Relaxed structures: WMoS3Te

In strained WMoS3Te, one W atom in 4 was replaced by Nb or Sb. All runs used one cell of 24 atoms, in which the atoms and the lattice normal to the strained plane relaxed.

WMoS3Te (P3m1), under -1.5% of biaxial strain in the (0001) plane (on the ordered crystal's own axes), relaxed in PBE+D3(BJ) (VASP):
{"group": "P3m1", "cell": {"a": 3.186, "c": 12.53}, "sites": [["Mo", "1a", 0, 0, 0.2558], ["S", "1a", 0, 0, 0.6095], ["S", "1c", "2/3", "1/3", 0.132], ["S", "1c", "2/3", "1/3", 0.3799], ["Te", "1a", 0, 0, 0.8906], ["W", "1c", "2/3", "1/3", 0.7322]]}

Nb substituting for W in WMoS3Te (P3m1), under -1.5% of biaxial strain in the (0001) plane (on the ordered crystal's own axes), 1 in 4, spin-polarized, relaxed in PBE+D3(BJ) (VASP):
{"group": "P3m1", "cell": {"a": 6.371, "c": 12.544}, "sites": [["Mo", "1c", "2/3", "1/3", 0.743], ["Mo", "3d", 0.1667, 0.3334, 0.743], ["Nb", "1a", 0, 0, 0.2717], ["S", "1a", 0, 0, 0.6191], ["S", "1a", 0, 0, 0.8667], ["S", "1c", "2/3", "1/3", 0.39], ["S", "3d", 0, 0.5, 0.6191], ["S", "3d", 0.1688, 0.3375, 0.394], ["S", "3d", 0.5001, 0.0002, 0.8668], ["Te", "1c", "2/3", "1/3", 0.1115], ["Te", "3d", 0.1679, 0.3357, 0.1069], ["W", "3d", 0.0011, 0.5006, 0.2695]]}

Sb substituting for W in WMoS3Te (P3m1), under -1.5% of biaxial strain in the (0001) plane (on the ordered crystal's own axes), 1 in 4, relaxed in PBE+D3(BJ) (VASP):
{"group": "P3m1", "cell": {"a": 6.371, "c": 12.779}, "sites": [["Mo", "1c", "2/3", "1/3", 0.7433], ["Mo", "3d", 0.1668, 0.3336, 0.7424], ["S", "1a", 0, 0, 0.6206], ["S", "1a", 0, 0, 0.8636], ["S", "1c", "2/3", "1/3", 0.3825], ["S", "3d", 0.0002, 0.5001, 0.8644], ["S", "3d", 0.1859, 0.3718, 0.3998], ["S", "3d", 0.5006, 0.0012, 0.6211], ["Sb", "1a", 0, 0, 0.2955], ["Te", "1c", "2/3", "1/3", 0.1132], ["Te", "3d", 0.1688, 0.3377, 0.1002], ["W", "3d", 0.0023, 0.5011, 0.2659]]}
